Relaxed structures from a DFT study of Zn on Zr's site in ZrO2 (P42/nmc)

They can include metastable forms and reference structures, such as a clean host or a free molecule. Learned potentials proposed many of the starting structures, and made any amorphous part.

A periodic cell (O40ZnZr19, charge -2), relaxed in r2SCAN:
60
Lattice="3.6008 7.2017 -5.2272 3.6008 7.2017 5.2272 7.2017 -3.6008 -5.2272" pbc="T T T"
O 9.903 2.715 -8.122
O 8.117 4.49 -7.562
Zr 6.352 4.504 -6.524
Zr 9.993 4.522 -6.549
O 6.347 2.718 -5.532
O 9.878 2.685 -5.531
O 6.321 6.31 -5.518
O 9.861 6.35 -5.544
O 13.495 9.88 -5.501
O 8.088 8.132 -4.96
O 8.115 0.894 -4.931
O 4.487 4.492 -4.946
O 8.109 4.511 -4.927
O 11.713 8.096 -4.948
Zr 8.105 -0.925 -3.929
Zr 4.481 2.692 -3.937
Zr 8.1 2.7 -3.911
Zr 4.51 6.293 -3.895
Zr 8.096 6.328 -3.928
Zr 11.702 6.297 -3.933
Zr 8.088 9.913 -3.895
Zr 11.703 9.904 -3.927
O 6.306 6.056 -2.971
O 6.293 10.142 -2.967
O 6.318 -0.933 -2.909
O 2.686 2.671 -2.89
O 6.281 2.71 -2.909
O 9.923 2.683 -2.906
O 9.886 6.325 -2.908
O 9.902 9.873 -2.897
O 4.573 8.092 -2.363
O 8.029 8.107 -2.361
O 4.498 0.895 -2.334
O 8.078 0.957 -2.307
O 8.125 4.443 -2.303
O 4.452 4.48 -2.31
O 11.688 8.097 -2.341
O 8.152 11.711 -2.309
Zr 2.703 0.904 -1.314
Zr 6.295 0.959 -1.31
Zr 9.906 4.45 -1.31
Zr 2.648 4.504 -1.297
Zr 6.285 4.595 -1.303
Zn 6.299 8.105 -1.31
Zr 9.809 8.089 -1.327
Zr 6.314 11.613 -1.303
O 2.694 2.695 -0.291
O 6.326 2.727 -0.275
O 9.958 6.259 -0.317
O 6.31 6.371 -0.262
O 6.307 9.836 -0.26
O 0.923 0.872 0.266
O 4.528 4.512 0.282
O 8.103 4.512 0.286
O 4.264 8.112 0.347
O 8.347 8.097 0.345
Zr 4.514 6.316 1.289
Zr 8.1 6.315 1.293
O 6.313 6.32 2.336
O 4.505 8.101 2.897

A periodic cell (O40ZnZr19), relaxed in r2SCAN:
60
Lattice="3.6008 7.2017 -5.2272 3.6008 7.2017 5.2272 7.2017 -3.6008 -5.2272" pbc="T T T"
O 9.98 2.912 -8.119
O 7.99 4.474 -7.653
Zr 6.231 4.493 -6.559
Zr 9.677 4.543 -6.494
O 6.347 2.718 -5.562
O 9.846 2.696 -5.501
O 6.261 6.278 -5.527
O 9.837 6.381 -5.518
O 13.56 9.849 -5.533
O 8.074 0.951 -5.045
O 4.509 4.418 -5.045
O 8.107 4.545 -5.002
O 8.027 8.141 -5.002
O 11.723 8.134 -5.028
Zr 8.08 -0.799 -4.027
Zr 4.498 2.639 -3.954
Zr 8.097 2.728 -3.953
Zr 4.514 6.171 -4.01
Zr 8.09 6.375 -3.897
Zr 11.771 6.415 -3.913
Zr 8.034 9.872 -3.9
Zr 11.729 9.948 -3.946
O 6.37 -1.153 -2.914
O 2.729 2.642 -2.859
O 6.287 2.738 -2.921
O 9.888 2.708 -2.918
O 6.254 6.225 -2.922
O 9.93 6.377 -2.936
O 9.887 9.851 -2.944
O 6.227 9.981 -2.913
O 4.529 0.829 -2.369
O 8.036 0.91 -2.417
O 4.459 4.513 -2.407
O 8.117 4.538 -2.381
O 8.089 8.103 -2.402
O 11.783 8.144 -2.442
O 8.073 11.701 -2.412
Zr 6.286 4.605 -1.351
Zr 9.898 8.098 -1.376
Zr 2.7 0.895 -1.314
Zr 6.297 0.979 -1.302
Zr 9.891 4.446 -1.331
Zr 2.721 4.527 -1.301
Zr 6.24 11.571 -1.335
O 4.578 8.084 -1.155
Zn 6.589 8.072 -1.172
O 10.018 6.272 -0.353
O 2.647 2.726 -0.297
O 6.331 2.75 -0.303
O 6.346 6.284 -0.181
O 6.295 9.87 -0.192
O 4.471 4.481 0.215
O 8.197 4.499 0.217
O 4.368 8.107 0.317
O 8.316 8.063 0.286
O 0.98 0.879 0.46
Zr 4.518 6.193 1.317
Zr 8.094 6.274 1.286
O 6.289 6.311 2.356
O 4.496 8.102 2.88

A periodic cell (O40ZnZr19, charge +2, atomic moments summing to 1.8 μB), relaxed in r2SCAN:
60
Lattice="3.6008 7.2017 -5.2272 3.6008 7.2017 5.2272 7.2017 -3.6008 -5.2272" pbc="T T T"
O 9.835 2.679 -8.093
O 8.045 4.486 -7.653
Zr 9.845 4.514 -6.666
Zr 6.311 4.461 -6.545
O 10.259 2.868 -5.494
O 6.168 6.223 -5.506
O 13.518 9.993 -5.489
O 6.332 2.755 -5.404
O 10.036 6.222 -5.378
O 8.154 4.49 -5.046
O 8.096 8.013 -4.99
O 11.91 8.059 -4.967
O 8.312 0.997 -4.926
Zr 8.126 6.237 -3.952
Zr 4.383 6.276 -3.99
Zr 8.14 -0.856 -3.91
Zr 8.086 2.738 -3.865
Zr 8.029 9.806 -3.905
Zr 11.654 9.926 -3.947
Zr 4.574 2.719 -3.796
Zr 11.59 6.538 -3.637
O 6.289 6.194 -2.962
O 9.923 2.631 -2.872
O 2.701 2.755 -2.882
O 6.295 -0.924 -2.822
O 6.325 2.768 -2.796
O 9.847 9.851 -2.839
O 6.3 10.124 -2.837
O 9.788 6.416 -2.745
O 4.518 4.544 -2.379
O 8.139 4.502 -2.379
O 4.496 8.037 -2.441
O 7.991 8.14 -2.389
O 8.183 11.819 -2.429
O 4.525 0.95 -2.316
O 8.028 0.95 -2.35
O 11.66 8.126 -2.267
Zn 6.261 7.666 -1.718
Zr 6.297 11.856 -1.445
Zr 6.296 0.829 -1.264
Zr 2.644 0.874 -1.327
Zr 2.744 4.541 -1.266
Zr 6.323 4.469 -1.269
Zr 9.902 4.605 -1.254
Zr 9.726 8.182 -1.274
O 5.953 9.037 -0.36
O 2.72 2.674 -0.256
O 6.256 6.278 -0.259
O 6.38 2.631 -0.214
O 9.954 6.393 -0.191
O 0.906 0.929 0.229
O 4.526 4.405 0.231
O 8.107 4.54 0.238
O 7.791 11.533 0.173
O 8.191 8.185 0.308
O 4.984 8.453 0.337
Zr 4.579 6.161 1.279
Zr 8.089 6.375 1.267
O 6.333 6.442 2.342
O 4.431 8.19 2.807

A periodic cell (O40ZnZr19, charge +4), relaxed in r2SCAN:
60
Lattice="3.6008 7.2017 -5.2272 3.6008 7.2017 5.2272 7.2017 -3.6008 -5.2272" pbc="T T T"
O 9.834 2.708 -8.072
O 7.99 4.515 -7.692
Zr 9.787 4.498 -6.658
Zr 6.231 4.474 -6.509
O 10.211 2.862 -5.462
O 6.09 6.264 -5.496
O 13.522 9.994 -5.493
O 10.023 6.19 -5.358
O 6.182 2.673 -5.344
O 8.068 4.473 -5.09
O 8.218 1.004 -5.045
O 8.076 8.009 -5.034
O 11.96 7.987 -5.04
Zr 4.371 6.334 -4.021
Zr 11.68 9.848 -3.97
Zr 8.157 -0.796 -3.882
Zr 8.117 2.745 -3.877
Zr 8.185 6.24 -3.946
Zr 8.052 9.825 -3.925
Zr 4.63 2.876 -3.693
Zr 11.645 6.442 -3.693
O 6.302 6.264 -2.966
O 9.922 2.659 -2.868
O 6.307 -0.975 -2.81
O 2.741 2.802 -2.804
O 9.859 9.843 -2.815
O 6.305 9.997 -2.759
O 6.395 2.786 -2.744
O 9.869 6.405 -2.745
O 8.161 11.774 -2.497
O 8.054 0.917 -2.432
O 4.587 0.95 -2.403
O 4.565 4.596 -2.423
O 8.148 4.568 -2.426
O 4.489 8.026 -2.428
O 8.072 8.078 -2.405
O 11.704 8.14 -2.38
Zn 6.281 7.798 -1.903
Zr 6.314 11.884 -1.458
Zr 6.32 0.8 -1.28
Zr 2.695 0.89 -1.338
Zr 2.776 4.539 -1.253
Zr 9.935 8.204 -1.331
Zr 6.374 4.456 -1.225
Zr 9.892 4.658 -1.233
O 6.376 2.586 -0.182
O 2.695 2.689 -0.19
O 6.314 6.206 -0.197
O 6.325 8.807 -0.229
O 9.67 6.534 -0.15
O 7.834 11.578 0.142
O 0.783 1.026 0.243
O 4.515 4.404 0.177
O 8.123 4.467 0.212
O 5.155 8.335 0.435
O 7.543 8.356 0.384
Zr 4.611 6.19 1.246
Zr 8.016 6.229 1.305
O 6.305 6.432 2.42
O 4.447 8.215 2.855

A periodic cell (O40ZnZr19, charge -1, atomic moments summing to 0.9 μB), relaxed in r2SCAN:
60
Lattice="3.6008 7.2017 -5.2272 3.6008 7.2017 5.2272 7.2017 -3.6008 -5.2272" pbc="T T T"
O 9.914 2.746 -8.103
O 8.108 4.484 -7.583
Zr 6.344 4.497 -6.555
Zr 9.959 4.518 -6.501
O 6.331 2.736 -5.519
O 9.872 2.661 -5.504
O 6.301 6.285 -5.542
O 9.881 6.371 -5.508
O 13.506 9.905 -5.486
O 8.066 0.909 -4.966
O 4.432 4.472 -4.967
O 8.148 4.516 -4.957
O 11.763 8.101 -4.964
O 8.051 8.125 -4.945
Zr 8.12 -0.86 -3.921
Zr 4.499 2.681 -3.94
Zr 8.1 2.716 -3.92
Zr 4.504 6.254 -3.909
Zr 8.092 6.318 -3.915
Zr 11.672 6.305 -3.936
Zr 8.099 9.921 -3.911
Zr 11.715 9.911 -3.925
O 6.304 6.05 -2.982
O 6.313 10.157 -2.981
O 6.333 -0.984 -2.881
O 2.684 2.637 -2.941
O 6.288 2.727 -2.898
O 9.899 2.657 -2.885
O 9.883 6.339 -2.878
O 9.9 9.873 -2.894
O 11.698 8.114 -2.364
O 4.522 0.885 -2.325
O 8.063 0.923 -2.343
O 4.447 4.473 -2.337
O 8.13 4.458 -2.337
O 8.034 8.108 -2.34
O 8.155 11.744 -2.332
O 4.603 8.084 -2.25
Zr 2.71 0.9 -1.308
Zr 6.307 0.949 -1.308
Zr 2.655 4.517 -1.319
Zr 9.883 4.468 -1.299
Zr 6.279 4.57 -1.323
Zn 6.347 8.095 -1.306
Zr 9.837 8.094 -1.312
Zr 6.312 11.641 -1.322
O 2.694 2.721 -0.32
O 6.33 2.706 -0.271
O 9.946 6.259 -0.284
O 6.289 6.387 -0.315
O 6.282 9.811 -0.322
O 4.565 4.516 0.265
O 8.077 4.514 0.26
O 8.33 8.092 0.339
O 0.965 0.889 0.376
O 4.218 8.105 0.391
Zr 4.495 6.301 1.311
Zr 8.141 6.303 1.294
O 6.326 6.342 2.29
O 4.49 8.079 2.956

A periodic cell (O40ZnZr19, charge +1, atomic moments summing to 0.9 μB), relaxed in r2SCAN:
60
Lattice="3.6008 7.2017 -5.2272 3.6008 7.2017 5.2272 7.2017 -3.6008 -5.2272" pbc="T T T"
O 9.988 2.92 -8.1
O 7.997 4.48 -7.652
Zr 6.229 4.489 -6.559
Zr 9.687 4.534 -6.501
O 6.307 2.703 -5.535
O 9.891 2.7 -5.475
O 6.273 6.282 -5.53
O 9.866 6.359 -5.496
O 13.548 9.867 -5.517
O 8.084 0.961 -5.063
O 4.504 4.444 -5.053
O 8.107 4.528 -5.018
O 8.039 8.129 -5.021
O 11.758 8.115 -5.034
Zr 8.087 -0.786 -4.031
Zr 8.081 2.723 -3.952
Zr 4.514 6.194 -4.018
Zr 11.735 9.943 -3.953
Zr 4.486 2.686 -3.946
Zr 8.064 6.367 -3.901
Zr 11.728 6.415 -3.894
Zr 8.034 9.856 -3.901
O 6.385 -1.166 -2.897
O 2.709 2.637 -2.873
O 9.868 2.669 -2.885
O 6.28 2.759 -2.912
O 6.246 6.212 -2.919
O 9.915 6.384 -2.91
O 9.891 9.854 -2.933
O 6.225 10.001 -2.921
O 4.537 0.825 -2.397
O 8.012 0.909 -2.434
O 4.448 4.497 -2.425
O 8.128 4.537 -2.392
O 8.066 8.11 -2.416
O 11.78 8.15 -2.448
O 8.074 11.696 -2.417
Zr 6.288 4.555 -1.383
Zr 9.894 8.113 -1.404
Zr 6.225 11.615 -1.371
Zr 2.694 0.899 -1.325
Zr 6.285 0.948 -1.299
Zr 2.721 4.538 -1.303
Zr 9.887 4.468 -1.312
O 4.636 8.079 -1.114
Zn 6.619 8.079 -1.084
O 2.676 2.738 -0.302
O 6.356 2.72 -0.299
O 9.974 6.307 -0.319
O 6.381 6.282 -0.2
O 6.329 9.877 -0.215
O 4.529 4.489 0.203
O 8.181 4.495 0.213
O 8.22 8.068 0.242
O 4.416 8.101 0.333
O 0.98 0.899 0.427
Zr 4.476 6.185 1.348
Zr 8.105 6.247 1.305
O 6.285 6.299 2.343
O 4.478 8.091 2.873

A periodic cell (O40ZnZr19, charge +3, atomic moments summing to 0.9 μB), relaxed in r2SCAN:
60
Lattice="3.6008 7.2017 -5.2272 3.6008 7.2017 5.2272 7.2017 -3.6008 -5.2272" pbc="T T T"
O 9.837 2.707 -8.096
O 8.021 4.557 -7.663
Zr 9.845 4.494 -6.684
Zr 6.264 4.488 -6.512
O 10.216 2.849 -5.491
O 6.084 6.297 -5.537
O 13.51 10.013 -5.516
O 6.165 2.683 -5.378
O 10.033 6.183 -5.368
O 8.06 4.473 -5.066
O 8.233 0.997 -5.014
O 8.098 8.002 -5.022
O 11.968 7.985 -5.021
Zr 4.377 6.375 -4.028
Zr 11.691 9.837 -3.986
Zr 8.176 -0.782 -3.863
Zr 8.123 2.739 -3.881
Zr 8.173 6.233 -3.948
Zr 8.045 9.807 -3.903
Zr 4.606 2.899 -3.706
Zr 11.643 6.431 -3.691
O 6.299 6.149 -3.027
O 9.939 2.619 -2.909
O 6.319 -0.952 -2.817
O 2.724 2.791 -2.812
O 6.382 2.806 -2.786
O 9.856 6.403 -2.754
O 9.882 9.869 -2.846
O 6.31 10.092 -2.798
O 8.185 11.788 -2.452
O 4.581 0.957 -2.387
O 8.043 0.95 -2.396
O 8.178 4.528 -2.392
O 4.537 4.554 -2.359
O 4.517 8.016 -2.425
O 8.046 8.106 -2.4
O 11.688 8.134 -2.364
Zn 6.286 7.614 -1.796
Zr 6.325 11.889 -1.458
Zr 2.694 0.908 -1.367
Zr 9.874 8.219 -1.377
Zr 6.307 0.784 -1.275
Zr 6.379 4.421 -1.251
Zr 2.761 4.522 -1.25
Zr 9.893 4.696 -1.205
O 6.318 6.208 -0.253
O 6.401 2.576 -0.215
O 2.716 2.674 -0.2
O 9.636 6.558 -0.168
O 6.302 8.81 -0.224
O 4.529 4.396 0.214
O 8.113 4.479 0.243
O 7.826 11.611 0.177
O 0.761 1.052 0.264
O 7.537 8.366 0.417
O 5.116 8.324 0.456
Zr 4.601 6.172 1.244
Zr 8.038 6.251 1.314
O 6.307 6.444 2.372
O 4.434 8.225 2.882

A periodic cell (O40ZnZr19), relaxed in r2SCAN:
60
Lattice="3.6008 7.2017 -5.2272 3.6008 7.2017 5.2272 7.2017 -3.6008 -5.2272" pbc="T T T"
O 10.018 2.736 -8.082
O 8.132 4.491 -7.556
Zr 6.312 4.473 -6.562
Zr 10.005 4.589 -6.541
O 9.911 2.713 -5.503
O 6.325 2.765 -5.484
O 6.327 6.281 -5.486
O 9.941 6.371 -5.495
O 13.487 9.959 -5.462
O 8.15 8.109 -5.051
O 8.063 0.921 -4.989
O 11.767 8.148 -4.956
O 8.162 4.533 -4.945
O 4.48 4.55 -4.944
Zr 7.831 -0.901 -3.976
Zr 8.128 2.728 -3.961
Zr 8.421 9.892 -3.978
Zr 4.524 2.697 -3.941
Zr 11.749 6.335 -3.95
Zr 4.632 6.356 -3.91
Zr 8.152 6.356 -3.938
Zr 11.831 9.957 -3.908
O 6.367 2.537 -2.904
O 9.922 2.641 -2.853
O 6.375 6.207 -2.894
O 9.912 6.372 -2.867
O 6.181 -0.884 -2.837
O 2.723 2.723 -2.843
O 10.059 9.898 -2.823
O 4.448 0.882 -2.382
O 4.569 4.475 -2.351
O 11.758 8.134 -2.369
O 4.585 8.273 -2.427
O 8.083 8.277 -2.415
O 8.216 0.608 -2.333
O 8.133 4.452 -2.338
O 8.038 11.405 -2.325
Zr 2.679 0.794 -1.359
Zr 6.309 0.92 -1.366
Zr 9.925 4.492 -1.361
Zr 2.738 4.62 -1.401
Zn 6.344 8.144 -1.373
Zr 6.34 4.663 -1.259
Zr 9.868 8.139 -1.312
Zr 6.321 11.724 -1.18
O 2.743 2.725 -0.361
O 6.35 2.718 -0.264
O 9.932 6.26 -0.282
O 6.329 9.863 -0.268
O 6.331 6.448 -0.234
O 0.949 0.893 0.182
O 4.602 4.549 0.242
O 8.056 4.549 0.28
O 4.301 8.14 0.3
O 8.366 8.112 0.315
O 2.728 2.727 1.125
Zr 4.452 6.363 1.226
Zr 7.987 6.358 1.284
O 6.212 6.243 2.388
O 4.505 8.118 2.823

A periodic cell (O40ZnZr19, charge -1, atomic moments summing to 0.9 μB), relaxed in r2SCAN:
60
Lattice="3.6008 7.2017 -5.2272 3.6008 7.2017 5.2272 7.2017 -3.6008 -5.2272" pbc="T T T"
O 9.913 2.722 -8.135
O 8.107 4.473 -7.601
Zr 6.329 4.506 -6.579
Zr 9.943 4.527 -6.529
O 6.307 6.294 -5.562
O 6.364 2.746 -5.542
O 9.87 2.668 -5.528
O 9.846 6.371 -5.545
O 13.478 9.9 -5.51
O 8.069 0.885 -4.954
O 4.459 4.487 -4.968
O 8.148 4.514 -4.974
O 8.052 8.131 -4.956
O 11.717 8.107 -4.969
Zr 8.084 -0.921 -3.927
Zr 4.48 2.694 -3.932
Zr 8.098 2.71 -3.946
Zr 4.52 6.288 -3.926
Zr 8.117 6.316 -3.948
Zr 11.723 6.31 -3.948
Zr 8.127 9.925 -3.929
Zr 11.706 9.933 -3.946
O 6.313 6.058 -3.002
O 6.304 -0.951 -2.908
O 2.689 2.661 -2.863
O 6.303 2.681 -2.913
O 9.906 2.678 -2.91
O 9.903 6.328 -2.906
O 6.308 9.946 -2.899
O 9.907 9.874 -2.908
O 8.132 4.455 -2.35
O 4.544 8.065 -2.352
O 8.075 8.07 -2.358
O 11.711 8.115 -2.363
O 4.493 0.878 -2.336
O 8.109 0.87 -2.346
O 4.464 4.463 -2.34
O 8.105 11.67 -2.341
Zn 6.308 8.192 -1.439
Zr 2.706 0.925 -1.299
Zr 6.309 0.958 -1.336
Zr 2.673 4.503 -1.321
Zr 9.905 4.459 -1.338
Zr 6.3 4.608 -1.329
Zr 9.866 8.097 -1.298
Zr 6.309 11.62 -1.27
O 6.301 6.459 -0.36
O 2.701 2.728 -0.263
O 6.3 2.718 -0.289
O 9.948 6.246 -0.306
O 6.298 9.829 -0.23
O 8.034 4.535 0.241
O 0.944 0.88 0.27
O 4.57 4.536 0.262
O 4.224 8.132 0.342
O 8.378 8.118 0.338
Zr 4.478 6.344 1.269
Zr 8.114 6.338 1.27
O 6.3 6.286 2.261
O 4.508 8.081 2.891

A periodic cell (O96ZnZr47, charge -2), relaxed in r2SCAN:
144
Lattice="0 -7.2017 10.4544 7.2017 -10.8025 0 7.2017 10.8025 0" pbc="T T T"
O 0.886 0.9 0.246
O 4.509 0.897 0.246
O 4.497 -6.296 0.282
O 8.089 -6.308 0.28
O 4.508 -2.694 0.273
O 8.107 -2.702 0.295
O 11.69 -2.703 0.295
O 8.111 0.902 0.278
O 11.687 0.901 0.278
O 4.506 4.495 0.279
O 8.102 4.508 0.282
O 8.091 8.11 0.273
Zr 8.118 -8.126 1.32
Zr 4.494 -4.486 1.31
Zr 8.107 -4.516 1.32
Zr 11.693 -4.516 1.321
Zr 0.915 -0.875 1.317
Zr 4.48 -0.877 1.319
Zr 8.098 -0.891 1.322
Zr 11.7 -0.891 1.322
Zr 4.48 2.674 1.318
Zr 8.097 2.7 1.313
Zr 11.703 2.7 1.313
Zr 8.105 6.318 1.31
O 6.313 -8.106 2.331
O 9.9 -7.892 2.275
O 2.698 -4.537 2.318
O 6.298 -4.501 2.329
O 9.9 -4.465 2.335
O 2.698 -1.107 2.272
O 6.284 -0.894 2.333
O 9.899 -0.886 2.335
O 13.515 -0.894 2.332
O 6.285 2.695 2.33
O 9.9 2.687 2.322
O 6.301 6.302 2.328
O 8.16 -9.901 2.857
O 4.499 -6.312 2.886
O 8.079 -6.257 2.916
O 0.88 -2.739 2.91
O 4.518 -2.744 2.912
O 8.099 -2.691 2.897
O 11.701 -2.691 2.897
O 4.436 0.9 2.857
O 8.086 0.898 2.895
O 11.713 0.899 2.894
O 4.517 4.542 2.914
O 8.099 4.49 2.885
Zr 6.379 -9.905 3.897
Zr 9.899 -6.41 3.943
Zr 2.698 -6.261 3.927
Zr 6.287 -6.295 3.915
Zr 6.306 -2.706 3.919
Zr 9.899 -2.741 3.939
Zr 13.494 -2.706 3.918
Zr 2.699 -2.588 3.94
Zn 2.696 0.902 3.915
Zr 6.218 0.901 3.898
Zr 9.899 0.898 3.915
Zr 6.309 4.508 3.916
O 6.225 -11.726 4.927
O 6.225 -8.079 4.925
O 2.697 -4.458 4.939
O 6.372 -0.923 4.927
O 9.902 -0.917 4.937
O 6.375 2.725 4.925
O 9.899 2.718 4.926
O 9.901 -8.181 4.992
O 6.299 -4.501 4.96
O 9.901 -4.543 4.953
O 13.503 -4.5 4.96
O 2.698 -0.82 4.991
O 4.449 -9.903 5.521
O 4.463 -6.275 5.501
O 8.097 -6.327 5.509
O 11.705 -6.328 5.509
O 0.893 -2.671 5.506
O 4.504 -2.673 5.507
O 8.135 -2.726 5.516
O 11.667 -2.725 5.515
O 8.151 0.899 5.521
O 8.133 4.528 5.502
O 7.863 -9.902 5.567
O 4.736 0.902 5.568
Zr 8.116 -11.675 6.529
Zr 4.504 -8.099 6.507
Zr 8.118 -8.128 6.527
Zr 11.68 -8.127 6.527
Zr 0.899 -4.478 6.524
Zr 4.495 -4.48 6.525
Zr 8.107 -4.522 6.533
Zr 11.693 -4.521 6.532
Zr 4.479 -0.873 6.529
Zr 8.097 -0.901 6.518
Zr 11.703 -0.9 6.517
Zr 8.093 2.703 6.507
O 2.698 -8.096 7.547
O 6.296 -11.712 7.56
O 9.899 -11.707 7.595
O 6.297 -8.092 7.557
O 9.899 -8.099 7.595
O 2.697 -4.5 7.555
O 6.299 -4.499 7.556
O 9.9 -4.503 7.569
O 13.499 -4.499 7.556
O 6.3 -0.909 7.56
O 9.9 -0.901 7.56
O 6.301 2.71 7.559
O 8.101 -13.518 8.126
O 4.502 -9.899 8.12
O 8.113 -9.902 8.14
O 0.893 -6.291 8.102
O 4.502 -6.292 8.102
O 8.104 -6.288 8.123
O 11.694 -6.29 8.123
O 4.495 -2.715 8.126
O 8.102 -2.71 8.125
O 11.697 -2.71 8.125
O 4.483 0.9 8.14
O 8.095 0.902 8.12
Zr 6.296 -13.504 9.149
Zr 2.698 -9.894 9.138
Zr 6.297 -9.9 9.149
Zr 2.697 -6.307 9.112
Zr 6.298 -6.303 9.137
Zr 13.501 -6.304 9.137
Zr 6.3 -2.7 9.148
Zr 9.9 -2.693 9.149
Zr 6.298 0.902 9.148
Zr 9.899 -9.905 9.185
Zr 9.899 -6.299 9.158
Zr 2.697 -2.71 9.157
O 6.28 -15.308 10.169
O 6.301 -11.7 10.17
O 9.898 -11.717 10.194
O 2.699 -8.087 10.154
O 6.319 -8.098 10.171
O 9.899 -8.098 10.193
O 13.478 -8.1 10.171
O 2.696 -4.522 10.16
O 6.319 -4.505 10.168
O 9.9 -4.495 10.174
O 6.297 -0.897 10.171
O 9.9 -0.887 10.169

A periodic cell (O96ZnZr47), relaxed in r2SCAN:
144
Lattice="0 -7.2017 10.4544 7.2017 -10.8025 0 7.2017 10.8025 0" pbc="T T T"
O 8.103 -6.218 0.223
O 8.118 -2.678 0.228
O 8.099 8.007 0.224
O 4.56 -6.308 0.271
O 4.478 -2.676 0.262
O 11.741 -2.692 0.285
O 4.455 0.895 0.258
O 8.13 0.906 0.253
O 11.765 0.899 0.269
O 4.465 4.475 0.277
O 8.111 4.479 0.258
O 0.938 0.895 0.546
Zr 8.104 -7.978 1.255
Zr 4.499 -4.48 1.27
Zr 11.698 -4.517 1.29
Zr 8.107 -4.439 1.324
Zr 0.903 -1.033 1.254
Zr 4.439 -0.884 1.343
Zr 8.092 -0.89 1.306
Zr 11.721 -0.897 1.335
Zr 8.086 2.691 1.313
Zr 11.722 2.7 1.328
Zr 8.101 6.242 1.332
Zr 4.436 2.671 1.353
O 9.834 -8.046 2.347
O 2.717 -4.577 2.315
O 6.282 -4.472 2.325
O 9.915 -4.43 2.332
O 2.634 -0.962 2.343
O 6.281 -0.925 2.322
O 9.885 -0.933 2.331
O 6.281 2.721 2.331
O 9.886 2.728 2.318
O 6.284 6.266 2.338
O 6.379 -8.301 2.371
O 13.581 -0.708 2.375
O 4.547 -6.388 2.88
O 8.074 -6.271 2.855
O 0.871 -2.738 2.859
O 4.469 -2.69 2.888
O 8.093 -2.708 2.868
O 11.752 -2.626 2.884
O 4.502 0.899 2.854
O 8.072 0.896 2.854
O 11.59 0.899 2.85
O 4.47 4.482 2.9
O 8.093 4.505 2.904
Zr 9.881 -6.419 3.949
Zr 2.72 -6.274 3.92
Zr 6.309 -6.289 3.936
Zr 6.283 -2.696 3.894
Zr 9.915 -2.733 3.915
Zr 13.509 -2.72 3.946
Zr 2.682 -2.595 3.944
Zr 6.252 0.901 3.909
Zr 9.819 0.9 3.929
Zr 6.278 4.492 3.913
Zr 6.07 -9.902 3.99
O 8.175 -9.905 4.072
Zn 2.978 0.892 4.068
O 9.903 -4.554 4.936
O 2.706 -4.452 4.933
O 6.317 -4.496 4.947
O 6.372 -0.913 4.93
O 9.923 -0.904 4.938
O 6.362 2.708 4.942
O 9.922 2.705 4.938
O 6.217 -11.749 4.981
O 6.215 -8.059 4.978
O 13.507 -4.51 4.961
O 9.919 -8.123 5.087
O 2.716 -0.892 5.084
O 4.507 -9.903 5.495
O 7.961 -9.904 5.532
O 4.461 -6.26 5.497
O 8.087 -6.298 5.481
O 11.745 -6.323 5.503
O 0.883 -2.714 5.481
O 4.55 -2.684 5.492
O 8.152 -2.708 5.482
O 11.659 -2.743 5.5
O 8.146 0.902 5.489
O 8.148 4.507 5.542
O 4.684 0.894 5.553
Zr 4.517 -8.064 6.528
Zr 11.718 -8.114 6.545
Zr 4.503 -4.474 6.524
Zr 8.125 -4.475 6.518
Zr 11.716 -4.531 6.53
Zr 4.507 -0.899 6.541
Zr 8.114 -0.899 6.513
Zr 11.723 -0.937 6.527
Zr 8.111 2.687 6.539
Zr 8.17 -11.803 6.584
Zr 8.178 -8.009 6.585
Zr 0.917 -4.518 6.55
O 6.325 -11.718 7.569
O 9.933 -11.724 7.639
O 2.709 -8.095 7.565
O 6.324 -8.091 7.566
O 9.941 -8.08 7.644
O 2.717 -4.499 7.569
O 6.318 -4.523 7.553
O 9.915 -4.515 7.566
O 13.516 -4.483 7.569
O 6.327 -0.906 7.564
O 9.907 -0.9 7.557
O 6.322 2.711 7.58
O 8.135 -9.896 8.041
O 8.129 -13.483 8.088
O 4.521 -9.904 8.094
O 4.509 -6.317 8.108
O 8.129 -6.327 8.1
O 11.73 -6.285 8.123
O 4.523 -2.716 8.109
O 8.116 -2.727 8.099
O 11.71 -2.685 8.104
O 4.504 0.894 8.127
O 8.114 0.9 8.089
O 0.909 -6.28 8.213
Zr 6.307 -13.471 9.139
Zr 2.722 -9.928 9.118
Zr 6.32 -9.875 9.115
Zr 6.312 -6.307 9.137
Zr 6.317 -2.729 9.144
Zr 9.917 -2.715 9.138
Zr 6.317 0.867 9.136
Zr 9.916 -9.885 9.168
Zr 2.733 -6.311 9.171
Zr 9.931 -6.301 9.168
Zr 13.494 -6.304 9.189
Zr 2.735 -2.68 9.162
O 6.362 -15.281 10.182
O 6.287 -11.662 10.163
O 9.937 -11.682 10.201
O 2.646 -8.126 10.17
O 6.312 -8.091 10.171
O 9.948 -8.09 10.214
O 13.559 -8.129 10.187
O 2.65 -4.493 10.178
O 6.301 -4.519 10.176
O 9.959 -4.501 10.185
O 6.272 -0.939 10.173
O 9.945 -0.924 10.162
